Trigonal TiMoNbO6 from first principles

This crystal was modelled from TiMoTaO6 (P-31c) by replacing Ta by Nb.

Method
Structure relaxed by r2SCAN in the program VASP. Also run on that structure: the hybrid HSE06 (VASP). Relaxed separately: PBEsol (VASP).

Computing times, on virtual CPUs of a shared AMD EPYC server
Method | k-points | One run
r2SCAN (VASP) | 8×8×4 | not given
PBEsol (VASP) | 8×8×4 | not given
TASK (VASP) | 8×8×4 | not given
HSE06 (VASP) | 4×4×2 | not given
PBEsol+DMFT (w2dynamics) | 8×8×4 | 44 min on 8 CPUs
One run is the wall time to compute the 18-atom cell from scratch, at fixed geometry with those k-points, plus any analysis of its bands, orbitals and charges, which differs between methods. DMFT's k-points and times are for primitive cells, which can have fewer atoms, and one run covers its bands and all the iterations of its loop.

Bulk TiMoNbO6 was computed with parallel spins. At its relaxed geometry under PBEsol, one antiparallel start ends about 60 meV per magnetic atom lower, so the moment, gap and stability given are not the ground state's. That test may not hold for r2SCAN, which finds much larger moments.

Structure
The crystal is trigonal (P-31c). Its primitive cell in POSCAR format:
TiMoNbO6
1.0
2.5617 4.437 0
2.5617 -4.437 0
0 0 -8.8788
O Ti Mo Nb
12 2 2 2
Direct
0.0031 0.3458 0.1318
0.9969 0.6542 0.8682
0.6542 0.6573 0.1318
0.3458 0.3427 0.8682
0.3427 0.9969 0.1318
0.6573 0.0031 0.8682
0.6542 0.9969 0.3682
0.3458 0.0031 0.6318
0.3427 0.3458 0.3682
0.6573 0.6542 0.6318
0.0031 0.6573 0.3682
0.9969 0.3427 0.6318
0.3333 0.6667 0.25
0.6667 0.3333 0.75
0 0 0
0 0 0.5
0.6667 0.3333 0.25
0.3333 0.6667 0.75

Properties
Property | r2SCAN | HSE06 | PBEsol
Band gap (eV) | 0.34 | 1.33 | 0.00
Formation energy (eV/atom) | −2.732 | n/a | −2.511
Spin moment per atom (μB) | 0.33 | 0.33 | 0.28
Volume per atom (Å³) | 11.21 | n/a | 10.88

In r2SCAN the valence edge is mainly Mo d and O p; the conduction edge is mainly Ti d, Nb d and Mo d. Dynamical mean-field theory (PBEsol+DMFT in w2dynamics; U = 3.7 eV and J = 0.53 eV on Mo d; U = 3.1 eV and J = 0.48 eV on Nb d; U = 4.6 eV and J = 0.57 eV on Ti d; a static U of 8 eV on O p) describes the paramagnet at 600 K. Such results depend on U and J, and a gap is typically 0.6 eV off. The paramagnet is an insulator, whose states are 82% Ti and Mo and Nb d just below the gap and 89% just above. It has a gap of about 1.6 eV and unscreened d moments of up to 2.7 μB.

Stability
At 0 K, the machine-learned potential MACE-MPA-0 finds it unstable, with imaginary vibration at the zone centre (down to 73i cm⁻¹).